Relaxed structures: Ga3B3NAs5

One point defect at a time was put into Ga3B3NAs5: B vacancy (next to 4 As); As vacancy (site 1 of 3); N interstitial. The perfect cell has 24 atoms. Its lattice was held, and the atoms relaxed.

Ga3B3NAs5 (P2), relaxed in PBEsol:
{"group": "P2", "cell": {"a": 4.994, "b": 5.205, "c": 7.698, "beta": 108.06}, "sites": [["As", "1d", 0.5, 0.6988, 0.5], ["As", "2e", 0.1651, 0.7091, 0.8128], ["As", "2e", 0.3204, 0.2868, 0.1734], ["B", "1c", 0.5, 0.5151, 0], ["B", "2e", 0.1273, 0.4655, 0.3668], ["Ga", "1a", 0, 0.9746, 0], ["Ga", "2e", 0.2997, 0.0422, 0.6444], ["N", "1b", 0, 0.3043, 0.5]]}

Ga3B3NAs5 (P2), relaxed in r2SCAN+rVV10:
{"group": "P2", "cell": {"a": 4.995, "b": 5.187, "c": 7.745, "beta": 108.09}, "sites": [["As", "1d", 0.5, 0.7054, 0.5], ["As", "2e", 0.1635, 0.7102, 0.8143], ["As", "2e", 0.323, 0.2841, 0.1731], ["B", "1c", 0.5, 0.5153, 0], ["B", "2e", 0.1292, 0.4665, 0.3655], ["Ga", "1a", 0, 0.9756, 0], ["Ga", "2e", 0.2988, 0.0402, 0.6463], ["N", "1b", 0, 0.3017, 0.5]]}

A neutral B vacancy (next to 4 As) in Ga3B3NAs5 (P2), 24-atom cell, relaxed in r2SCAN:
23
Lattice="-5.007 5.1972 -0.0311 -5.007 -5.1972 -0.0311 2.5504 0 7.4026" pbc="T T T"
B -7.511 -2.525 -0.047
Ga -5.09 5.031 0.054
As -3.805 1.458 1.244
As -3.932 -3.631 1.322
As -6.315 -1.472 1.324
As -1.409 -1.628 1.455
Ga -7.439 0.285 2.549
Ga -2.305 0.255 2.63
B -5.3 -2.776 2.68
B -5.264 2.424 2.709
As -3.758 -1.585 3.642
N -6.235 1.527 3.655
N -1.228 1.617 3.686
As -3.706 3.612 3.698
B -2.199 -2.774 4.631
Ga -0.152 0.255 4.742
B -2.164 2.421 4.66
Ga -5.031 0.285 4.761
As -1.047 -1.628 5.916
As -6.156 -1.472 5.985
As -3.531 1.566 6.019
As -3.659 -3.739 6.096
Ga -2.374 -0.166 7.286

A neutral B vacancy (next to 4 As) in Ga3B3NAs5 (P2), 24-atom cell, relaxed in PBEsol:
23
Lattice="-4.994 5.2051 -0.0371 -4.994 -5.2051 -0.0371 2.5531 0 7.3376" pbc="T T T"
B -7.491 -2.532 -0.056
Ga -5.079 5.019 0.071
As -3.812 1.466 1.221
As -3.922 -3.587 1.263
As -6.315 -1.472 1.317
As -1.453 -1.671 1.424
Ga -7.445 0.305 2.513
Ga -2.29 0.263 2.603
B -5.29 -2.769 2.651
B -5.267 2.407 2.673
As -3.731 -1.608 3.619
N -6.215 1.526 3.613
As -3.704 3.597 3.645
N -1.22 1.636 3.65
B -2.169 -2.798 4.59
B -2.145 2.436 4.612
Ga -4.984 0.305 4.714
Ga -0.151 0.263 4.697
As -0.988 -1.671 5.876
As -6.114 -1.472 5.909
As -3.623 -3.739 6.042
As -3.513 1.618 6.001
Ga -2.356 -0.186 7.192

A neutral B vacancy (next to 4 As) in Ga3B3NAs5 (P2), 24-atom cell, relaxed in r2SCAN+rVV10:
23
Lattice="-4.9951 5.1869 -0.0312 -4.9951 -5.1869 -0.0312 2.5446 0 7.3778" pbc="T T T"
B -7.493 -2.518 -0.047
Ga -5.083 5.02 0.059
As -3.797 1.456 1.239
As -3.917 -3.622 1.309
As -6.298 -1.466 1.32
As -1.421 -1.636 1.438
Ga -7.419 0.286 2.54
Ga -2.297 0.254 2.619
B -5.283 -2.768 2.67
B -5.253 2.417 2.693
As -3.745 -1.577 3.637
N -6.22 1.523 3.642
N -1.225 1.613 3.673
As -3.7 3.61 3.679
B -2.193 -2.769 4.623
B -2.163 2.419 4.645
Ga -5.022 0.286 4.745
Ga -0.154 0.254 4.727
As -1.03 -1.636 5.908
As -6.143 -1.466 5.964
As -3.528 1.564 6.006
As -3.648 -3.731 6.076
Ga -2.363 -0.167 7.257

A neutral B vacancy (next to 4 As) in Ga3B3NAs5 (P2), 24-atom cell, relaxed in HSE06:
23
Lattice="-4.997 5.2004 -0.0352 -4.997 -5.2004 -0.0352 2.5514 0 7.3885" pbc="T T T"
B -7.495 -2.514 -0.053
Ga -5.12 5.016 0.053
As -3.806 1.484 1.239
As -3.947 -3.651 1.301
As -6.291 -1.477 1.316
As -1.472 -1.645 1.499
Ga -7.43 0.282 2.535
Ga -2.286 0.304 2.628
B -5.286 -2.771 2.668
B -5.269 2.42 2.715
As -3.728 -1.609 3.611
N -6.22 1.508 3.641
N -1.223 1.639 3.677
As -3.714 3.591 3.707
B -2.174 -2.78 4.603
Ga -5.01 0.282 4.748
Ga -0.16 0.304 4.726
B -2.157 2.429 4.65
As -0.973 -1.645 5.854
As -6.148 -1.477 5.967
As -3.496 1.549 6.017
As -3.637 -3.716 6.079
Ga -2.322 -0.185 7.265

A neutral As vacancy (site 1 of 3) in Ga3B3NAs5 (P2), 24-atom cell, relaxed in r2SCAN:
23
Lattice="-5.007 5.1972 -0.0311 -5.007 -5.1972 -0.0311 2.5504 0 7.4026" pbc="T T T"
B -2.462 2.485 0.035
Ga -5.117 -0.223 0.109
Ga -4.798 4.985 0.12
Ga -3.842 -3.517 1.261
As -3.81 1.338 1.304
As -1.194 -1.595 1.431
As -6.515 -1.625 1.542
Ga -2.311 0.137 2.662
B -5.308 -2.859 2.758
B -5.182 2.383 2.781
As -3.497 3.62 3.491
As -3.717 -1.637 3.741
N -1.18 1.468 3.775
N -6.079 1.686 3.788
B -2.034 -2.796 4.727
Ga -5.134 0.236 4.727
Ga 0.119 0.157 4.734
B -2.148 2.348 4.7
As -6.089 -1.622 6.01
As -1.081 -1.493 6.109
As -3.601 1.423 6.105
As -3.478 -3.807 6.199
B -4.822 2.628 7.339

A neutral As vacancy (site 1 of 3) in Ga3B3NAs5 (P2), 24-atom cell, relaxed in PBEsol:
23
Lattice="-4.994 5.2051 -0.0371 -4.994 -5.2051 -0.0371 2.5531 0 7.3376" pbc="T T T"
B -2.446 2.478 0.026
Ga -5.117 -0.238 0.105
Ga -4.741 4.989 0.147
Ga -3.832 -3.483 1.247
As -3.813 1.35 1.282
As -1.202 -1.599 1.418
As -6.512 -1.64 1.533
Ga -2.311 0.145 2.648
B -5.299 -2.862 2.738
B -5.17 2.382 2.737
As -3.482 3.616 3.437
As -3.715 -1.667 3.714
N -1.178 1.475 3.745
N -6.067 1.691 3.736
B -2.036 -2.809 4.681
Ga -5.118 0.249 4.671
Ga 0.136 0.164 4.678
B -2.137 2.347 4.653
As -6.047 -1.637 5.938
As -1.073 -1.495 6.036
As -3.572 1.439 6.041
As -3.435 -3.813 6.149
B -4.798 2.645 7.251

A neutral As vacancy (site 1 of 3) in Ga3B3NAs5 (P2), 24-atom cell, relaxed in r2SCAN+rVV10:
23
Lattice="-4.9951 5.1869 -0.0312 -4.9951 -5.1869 -0.0312 2.5446 0 7.3778" pbc="T T T"
B -2.455 2.479 0.036
Ga -5.109 -0.225 0.106
Ga -4.773 4.976 0.129
Ga -3.824 -3.508 1.263
As -3.803 1.332 1.298
As -1.192 -1.588 1.426
As -6.503 -1.618 1.541
B -5.292 -2.852 2.749
Ga -2.305 0.138 2.659
B -5.171 2.375 2.763
As -3.488 3.616 3.477
As -3.709 -1.634 3.732
N -1.177 1.462 3.764
N -6.073 1.676 3.766
B -2.036 -2.793 4.71
Ga -5.127 0.236 4.707
Ga 0.121 0.159 4.717
B -2.145 2.343 4.686
As -6.072 -1.62 5.99
As -1.08 -1.488 6.084
As -3.593 1.421 6.081
As -3.464 -3.803 6.183
B -4.81 2.627 7.313

A neutral As vacancy (site 1 of 3) in Ga3B3NAs5 (P2), 24-atom cell, relaxed in HSE06:
23
Lattice="-4.997 5.2004 -0.0352 -4.997 -5.2004 -0.0352 2.5514 0 7.3885" pbc="T T T"
B -2.459 2.482 0.027
Ga -5.12 -0.223 0.108
Ga -4.771 4.975 0.128
Ga -3.839 -3.482 1.255
As -3.805 1.341 1.298
As -1.189 -1.596 1.433
As -6.527 -1.641 1.547
Ga -2.305 0.137 2.658
B -5.313 -2.861 2.761
B -5.167 2.377 2.76
As -3.481 3.615 3.469
As -3.703 -1.658 3.729
N -1.18 1.465 3.773
N -6.058 1.677 3.768
B -2.026 -2.803 4.707
Ga -5.119 0.238 4.712
Ga 0.127 0.175 4.726
B -2.14 2.347 4.693
As -6.061 -1.628 5.986
As -1.077 -1.496 6.084
As -3.586 1.437 6.085
As -3.445 -3.803 6.187
B -4.802 2.647 7.311

A neutral N interstitial in Ga3B3NAs5 (P2), 24-atom cell, relaxed in r2SCAN:
25
Lattice="-5.007 5.1972 -0.0311 -5.007 -5.1972 -0.0311 2.5504 0 7.4026" pbc="T T T"
B -7.615 -2.458 -0.026
Ga -5.11 -0.176 0.027
B -2.488 -2.52 0.069
Ga -5.001 5.103 0.095
As -3.792 1.459 1.177
As -3.867 -3.639 1.36
As -1.276 -1.504 1.431
As -6.517 -1.424 1.433
Ga -2.468 0.206 2.647
B -5.068 2.466 2.562
B -5.413 -2.676 2.697
Ga -7.509 0.447 2.927
N -5.908 1.642 3.501
As -3.913 -1.499 3.728
N -1.342 1.593 3.733
As -3.766 3.685 3.693
B -1.733 -3.049 4.664
Ga -5.06 0.274 4.69
B -2.277 2.468 4.738
Ga -0.328 0.155 4.792
N -2.754 -3.942 4.892
As -6.213 -1.441 5.99
As -1.238 -1.633 6.082
As -3.675 1.481 6.154
As -3.969 -3.933 6.303

A neutral N interstitial in Ga3B3NAs5 (P2), 24-atom cell, relaxed in PBEsol:
25
Lattice="-4.994 5.2051 -0.0371 -4.994 -5.2051 -0.0371 2.5531 0 7.3376" pbc="T T T"
B -7.595 -2.445 -0.036
Ga -5.101 -0.185 0.017
B -2.481 -2.516 0.067
Ga -4.973 5.111 0.088
As -3.787 1.476 1.146
As -3.869 -3.618 1.345
As -1.276 -1.503 1.425
As -6.511 -1.422 1.434
B -5.054 2.467 2.521
Ga -2.468 0.22 2.63
B -5.403 -2.688 2.677
Ga -7.496 0.442 2.889
N -5.889 1.635 3.445
As -3.859 -1.555 3.717
N -1.334 1.614 3.697
As -3.76 3.675 3.657
B -1.734 -3.061 4.607
Ga -5.012 0.284 4.615
Ga -0.335 0.159 4.74
B -2.254 2.477 4.687
N -2.742 -3.979 4.853
As -6.17 -1.432 5.905
As -1.23 -1.651 6.017
As -3.644 1.506 6.094
As -3.968 -3.94 6.262

A neutral N interstitial in Ga3B3NAs5 (P2), 24-atom cell, relaxed in r2SCAN+rVV10:
25
Lattice="-4.9951 5.1869 -0.0312 -4.9951 -5.1869 -0.0312 2.5446 0 7.3778" pbc="T T T"
B -7.596 -2.447 -0.026
Ga -5.098 -0.175 0.026
B -2.485 -2.511 0.068
Ga -4.988 5.095 0.095
As -3.781 1.457 1.17
As -3.858 -3.629 1.356
As -1.274 -1.5 1.428
As -6.498 -1.417 1.433
B -5.057 2.458 2.55
Ga -2.458 0.211 2.64
B -5.393 -2.673 2.689
Ga -7.49 0.44 2.912
N -5.897 1.633 3.486
As -3.888 -1.5 3.723
N -1.336 1.59 3.722
As -3.762 3.676 3.681
B -1.74 -3.043 4.643
Ga -5.045 0.274 4.671
B -2.272 2.465 4.723
Ga -0.329 0.155 4.774
N -2.75 -3.949 4.877
As -6.196 -1.433 5.967
As -1.241 -1.631 6.058
As -3.667 1.481 6.135
As -3.965 -3.926 6.287

A neutral N interstitial in Ga3B3NAs5 (P2), 24-atom cell, relaxed in HSE06:
25
Lattice="-4.997 5.2004 -0.0352 -4.997 -5.2004 -0.0352 2.5514 0 7.3885" pbc="T T T"
B -7.606 -2.455 -0.039
Ga -5.107 -0.174 0.022
B -2.478 -2.516 0.072
Ga -4.984 5.099 0.091
As -3.785 1.467 1.166
As -3.862 -3.627 1.353
As -1.265 -1.51 1.435
As -6.516 -1.432 1.43
Ga -2.461 0.208 2.634
B -5.055 2.461 2.551
B -5.407 -2.681 2.691
Ga -7.501 0.472 2.93
N -5.893 1.636 3.491
As -3.896 -1.512 3.709
N -1.337 1.59 3.723
As -3.749 3.671 3.674
B -1.72 -3.054 4.657
Ga -5.042 0.266 4.671
B -2.267 2.465 4.723
Ga -0.324 0.166 4.774
N -2.743 -3.941 4.889
As -6.196 -1.445 5.961
As -1.223 -1.635 6.067
As -3.664 1.493 6.133
As -3.956 -3.932 6.291
